Ca2RuTaO6 (C2/m)

This crystal was built from Ca2FeBiO6 (C2/m) by replacing Fe by Ru, then replacing Bi by Ta. The last r2SCAN run on this cell left a force of 0.07 eV/Å, so it isn't at rest in the electronic state that this run found.

r2SCAN: meta-GGA DFT (VASP), gave the structure
PBEsol: plane-wave DFT (VASP), relaxed for itself
MACE-MPA-0: machine-learned potential, relaxed for itself

Computing times, on virtual CPUs of a shared Intel Xeon server
Method | k-points | One run
r2SCAN (VASP) | 6×6×6 | not given
r2SCAN (GPAW) | 6×6×6 | 13 min on 8 CPUs
PBEsol (VASP) | 6×6×6 | not given
MS-PBEl (VASP) | 6×6×6 | not given
MACE-MPA-0 | n/a | under 1 s on 1 CPU
PBEsol+DMFT (w2dynamics) | 8×8×8 | not given
One run is the wall time to compute the 10-atom cell from scratch, at fixed geometry with those k-points, plus any analysis of its bands, orbitals and charges, which differs between methods. DMFT's k-points and times are for primitive cells, which can have fewer atoms, and one run covers its bands and all the iterations of its loop.

r2SCAN often misses the gap of magnetic compounds like this one. Bulk Ca2RuTaO6 was computed with parallel spins. At its relaxed geometry under PBEsol, one antiparallel start ends about 60 meV per magnetic atom higher, and no other order was tried.

The crystal is monoclinic (C2/m). Its primitive cell in fractional coordinates:
a, b, c = 5.504, 5.504, 5.571 Å; α, β, γ = 120.21°, 120.21°, 60.51°
O 0.2478 0.2478 0.1515
O 0.7522 0.7522 0.8485
O 0.8052 0.3 0.2971
O 0.1948 0.7 0.7029
O 0.7 0.1948 0.7029
O 0.3 0.8052 0.2971
Ca 0.2482 0.2482 0.7307
Ca 0.7518 0.7518 0.2693
Ru 0.5 0.5 0.5
Ta 0 0 0

Property | r2SCAN | PBEsol | MACE-MPA-0
Formation energy (eV/atom) | −2.749 | −2.567 | −2.620
Spin moment per atom (μB) | 0.10 | 0.10 | n/a
Volume per atom (Å³) | 11.94 | 11.74 | 12.27
Bulk modulus (GPa) | n/a | n/a | 170

It has no band gap in r2SCAN, and the states at the Fermi level are mainly Ru d. The hybrid HSE06 in the program VASP has no result, as it failed a test of convergence. Dynamical mean-field theory (PBEsol+DMFT in w2dynamics; U = 4.8 eV and J = 0.62 eV on Ru d; a static U of 8 eV on O p) describes the paramagnet at 600 K. Such results depend on U and J, and a gap is typically 0.6 eV off. The paramagnet is an insulator, whose states are 77% Ru d just below the gap and 81% just above. It has a gap of about 0.4 eV and unscreened d moments of up to 0.9 μB.

At 0 K, MACE-MPA-0 finds it unstable, with imaginary vibration in a supercell of 80 atoms (down to 105i cm⁻¹).